Relaxed structures: Bi3Sb

A uniaxial stress strained Bi3Sb along [001]. Positive strain is tensile. Indices refer to the conventional cell of the ordered crystal (Pm). The atoms and the rest of the lattice relaxed, so that the only stress is the imposed one.

Bi3Sb (Pm), +0.75% uniaxial strain along [001], relaxed in PBEsol (GPAW):
{"group": "Pm", "cell": {"a": 4.637, "b": 4.467, "c": 6.51, "beta": 93.37}, "sites": [["Bi", "1a", 0.4778, 0, 0.7717], ["Bi", "1b", 0.0258, 0.5, 0.7348], ["Bi", "1b", 0.9655, 0.5, 0.2622], ["Sb", "1a", 0.531, 0, 0.2313]]}

Bi3Sb (Pm), +1.5% uniaxial strain along [001], relaxed in PBEsol (GPAW):
{"group": "Pm", "cell": {"a": 4.631, "b": 4.465, "c": 6.558, "beta": 93.63}, "sites": [["Bi", "1a", 0.4789, 0, 0.7741], ["Bi", "1b", 0.0249, 0.5, 0.7324], ["Bi", "1b", 0.9661, 0.5, 0.2636], ["Sb", "1a", 0.5302, 0, 0.2298]]}

Bi3Sb (Pm), +2.25% uniaxial strain along [001], relaxed in PBEsol (GPAW):
{"group": "Pm", "cell": {"a": 4.623, "b": 4.464, "c": 6.607, "beta": 93.89}, "sites": [["Bi", "1a", 0.4801, 0, 0.7764], ["Bi", "1b", 0.0239, 0.5, 0.7302], ["Bi", "1b", 0.9669, 0.5, 0.2652], ["Sb", "1a", 0.5291, 0, 0.2282]]}

Bi3Sb (Pm), +2.25% uniaxial strain along [001], other dimensions held, relaxed in PBEsol (GPAW):
{"group": "Pm", "cell": {"a": 4.649, "b": 4.468, "c": 6.606, "beta": 93.13}, "sites": [["Bi", "1a", 0.4793, 0, 0.776], ["Bi", "1b", 0.0251, 0.5, 0.7308], ["Bi", "1b", 0.9655, 0.5, 0.2646], ["Sb", "1a", 0.5301, 0, 0.2286]]}
